Relaxed structures: ZrTiZnGa

In ZrTiZnGa, every Zr atom was replaced by Hf or Ta. Each began in the structure of ZrTiZnGa, and the atoms and the lattice relaxed within its symmetry.

ZrTiZnGa (I-4m2), relaxed in LDA (GPAW):
{"group": "I-4m2", "cell": {"a": 4.082, "c": 7.645}, "sites": [["Ga", "2c", 0, 0.5, 0.25], ["Ti", "2b", 0, 0, 0.5], ["Zn", "2d", 0, 0.5, 0.75], ["Zr", "2a", 0, 0, 0]]}

ZrTiZnGa (I-4m2), relaxed in r2SCAN+SOC (our DFT code):
{"group": "I-4m2", "cell": {"a": 4.178, "c": 7.749}, "sites": [["Ga", "2c", 0, 0.5, 0.25], ["Ti", "2b", 0, 0, 0.5], ["Zn", "2d", 0, 0.5, 0.75], ["Zr", "2a", 0, 0, 0]]}

ZrTiZnGa (I-4m2), relaxed in MS1 (VASP):
{"group": "I-4m2", "cell": {"a": 4.181, "c": 7.738}, "sites": [["Ga", "2c", 0, 0.5, 0.25], ["Ti", "2b", 0, 0, 0.5], ["Zn", "2d", 0, 0.5, 0.75], ["Zr", "2a", 0, 0, 0]]}

ZrTiZnGa (I-4m2), relaxed in HSE03+SOC (our DFT code):
{"group": "I-4m2", "cell": {"a": 4.183, "c": 7.809}, "sites": [["Ga", "2c", 0, 0.5, 0.25], ["Ti", "2b", 0, 0, 0.5], ["Zn", "2d", 0, 0.5, 0.75], ["Zr", "2a", 0, 0, 0]]}

ZrTiZnGa (I-4m2), relaxed in rev-vdW-DF2 (CP2K):
{"group": "I-4m2", "cell": {"a": 4.172, "c": 7.801}, "sites": [["Ga", "2c", 0, 0.5, 0.25], ["Ti", "2b", 0, 0, 0.5], ["Zn", "2d", 0, 0.5, 0.75], ["Zr", "2a", 0, 0, 0]]}

HfTiZnGa (I-4m2), relaxed in LDA (GPAW):
{"group": "I-4m2", "cell": {"a": 4.056, "c": 7.647}, "sites": [["Ga", "2c", 0, 0.5, 0.25], ["Hf", "2a", 0, 0, 0], ["Ti", "2b", 0, 0, 0.5], ["Zn", "2d", 0, 0.5, 0.75]]}

HfTiZnGa (I-4m2), relaxed in MS1 (VASP):
{"group": "I-4m2", "cell": {"a": 4.131, "c": 7.733}, "sites": [["Ga", "2c", 0, 0.5, 0.25], ["Hf", "2a", 0, 0, 0], ["Ti", "2b", 0, 0, 0.5], ["Zn", "2d", 0, 0.5, 0.75]]}

HfTiZnGa (I-4m2), relaxed in HSE06 (our DFT code):
{"group": "I-4m2", "cell": {"a": 4.155, "c": 7.821}, "sites": [["Ga", "2c", 0, 0.5, 0.25], ["Hf", "2a", 0, 0, 0], ["Ti", "2b", 0, 0, 0.5], ["Zn", "2d", 0, 0.5, 0.75]]}

HfTiZnGa (I-4m2), relaxed in HSE03+SOC (our DFT code):
{"group": "I-4m2", "cell": {"a": 4.155, "c": 7.826}, "sites": [["Ga", "2c", 0, 0.5, 0.25], ["Hf", "2a", 0, 0, 0], ["Ti", "2b", 0, 0, 0.5], ["Zn", "2d", 0, 0.5, 0.75]]}

HfTiZnGa (I-4m2), relaxed in rev-vdW-DF2 (CP2K):
{"group": "I-4m2", "cell": {"a": 4.142, "c": 7.81}, "sites": [["Ga", "2c", 0, 0.5, 0.25], ["Hf", "2a", 0, 0, 0], ["Ti", "2b", 0, 0, 0.5], ["Zn", "2d", 0, 0.5, 0.75]]}

TaTiZnGa (I-4m2), relaxed in PBEsol (our DFT code):
{"group": "I-4m2", "cell": {"a": 3.939, "c": 7.865}, "sites": [["Ga", "2c", 0, 0.5, 0.25], ["Ta", "2a", 0, 0, 0], ["Ti", "2b", 0, 0, 0.5], ["Zn", "2d", 0, 0.5, 0.75]]}

TaTiZnGa (I-4m2), relaxed in LDA (GPAW):
{"group": "I-4m2", "cell": {"a": 3.902, "c": 7.789}, "sites": [["Ga", "2c", 0, 0.5, 0.25], ["Ta", "2a", 0, 0, 0], ["Ti", "2b", 0, 0, 0.5], ["Zn", "2d", 0, 0.5, 0.75]]}

TaTiZnGa (I-4m2), relaxed in r2SCAN+SOC (our DFT code):
{"group": "I-4m2", "cell": {"a": 3.96, "c": 7.93}, "sites": [["Ga", "2c", 0, 0.5, 0.25], ["Ta", "2a", 0, 0, 0], ["Ti", "2b", 0, 0, 0.5], ["Zn", "2d", 0, 0.5, 0.75]]}

TaTiZnGa (I-4m2), relaxed in MS1 (VASP):
{"group": "I-4m2", "cell": {"a": 3.957, "c": 7.872}, "sites": [["Ga", "2c", 0, 0.5, 0.25], ["Ta", "2a", 0, 0, 0], ["Ti", "2b", 0, 0, 0.5], ["Zn", "2d", 0, 0.5, 0.75]]}

TaTiZnGa (I-4m2), relaxed in HSE06 (our DFT code):
{"group": "I-4m2", "cell": {"a": 3.956, "c": 8.024}, "sites": [["Ga", "2c", 0, 0.5, 0.25], ["Ta", "2a", 0, 0, 0], ["Ti", "2b", 0, 0, 0.5], ["Zn", "2d", 0, 0.5, 0.75]]}

TaTiZnGa (I-4m2), relaxed in HSE03+SOC (our DFT code):
{"group": "I-4m2", "cell": {"a": 3.958, "c": 8.037}, "sites": [["Ga", "2c", 0, 0.5, 0.25], ["Ta", "2a", 0, 0, 0], ["Ti", "2b", 0, 0, 0.5], ["Zn", "2d", 0, 0.5, 0.75]]}

TaTiZnGa (I-4m2), relaxed in rev-vdW-DF2 (CP2K):
{"group": "I-4m2", "cell": {"a": 3.97, "c": 7.971}, "sites": [["Ga", "2c", 0, 0.5, 0.25], ["Ta", "2a", 0, 0, 0], ["Ti", "2b", 0, 0, 0.5], ["Zn", "2d", 0, 0.5, 0.75]]}

TaTiZnGa (I-4m2), held on the lattice of ZrTiZnGa, relaxed in r2SCAN (our DFT code):
{"group": "I-4m2", "cell": {"a": 4.178, "c": 7.752}, "sites": [["Ga", "2c", 0, 0.5, 0.25], ["Ta", "2a", 0, 0, 0], ["Ti", "2b", 0, 0, 0.5], ["Zn", "2d", 0, 0.5, 0.75]]}

TaTiZnGa (I-4m2), held on the lattice of ZrTiZnGa, relaxed in PBEsol (our DFT code):
{"group": "I-4m2", "cell": {"a": 4.129, "c": 7.727}, "sites": [["Ga", "2c", 0, 0.5, 0.25], ["Ta", "2a", 0, 0, 0], ["Ti", "2b", 0, 0, 0.5], ["Zn", "2d", 0, 0.5, 0.75]]}

TaTiZnGa (I-4m2), held on the lattice of ZrTiZnGa, relaxed in LDA (GPAW):
{"group": "I-4m2", "cell": {"a": 4.082, "c": 7.646}, "sites": [["Ga", "2c", 0, 0.5, 0.25], ["Ta", "2a", 0, 0, 0], ["Ti", "2b", 0, 0, 0.5], ["Zn", "2d", 0, 0.5, 0.75]]}

TaTiZnGa (I-4m2), held on the lattice of ZrTiZnGa, relaxed in r2SCAN+SOC (our DFT code):
{"group": "I-4m2", "cell": {"a": 4.178, "c": 7.749}, "sites": [["Ga", "2c", 0, 0.5, 0.25], ["Ta", "2a", 0, 0, 0], ["Ti", "2b", 0, 0, 0.5], ["Zn", "2d", 0, 0.5, 0.75]]}

TaTiZnGa (I-4m2), held on the lattice of ZrTiZnGa, relaxed in MS1 (VASP):
{"group": "I-4m2", "cell": {"a": 4.181, "c": 7.738}, "sites": [["Ga", "2c", 0, 0.5, 0.25], ["Ta", "2a", 0, 0, 0], ["Ti", "2b", 0, 0, 0.5], ["Zn", "2d", 0, 0.5, 0.75]]}

TaTiZnGa (I-4m2), held on the lattice of ZrTiZnGa, relaxed in HSE06 (our DFT code):
{"group": "I-4m2", "cell": {"a": 4.181, "c": 7.797}, "sites": [["Ga", "2c", 0, 0.5, 0.25], ["Ta", "2a", 0, 0, 0], ["Ti", "2b", 0, 0, 0.5], ["Zn", "2d", 0, 0.5, 0.75]]}

TaTiZnGa (I-4m2), held on the lattice of ZrTiZnGa, relaxed in HSE03+SOC (our DFT code):
{"group": "I-4m2", "cell": {"a": 4.183, "c": 7.809}, "sites": [["Ga", "2c", 0, 0.5, 0.25], ["Ta", "2a", 0, 0, 0], ["Ti", "2b", 0, 0, 0.5], ["Zn", "2d", 0, 0.5, 0.75]]}

TaTiZnGa (I-4m2), held on the lattice of ZrTiZnGa, relaxed in rev-vdW-DF2 (CP2K):
{"group": "I-4m2", "cell": {"a": 4.172, "c": 7.801}, "sites": [["Ga", "2c", 0, 0.5, 0.25], ["Ta", "2a", 0, 0, 0], ["Ti", "2b", 0, 0, 0.5], ["Zn", "2d", 0, 0.5, 0.75]]}
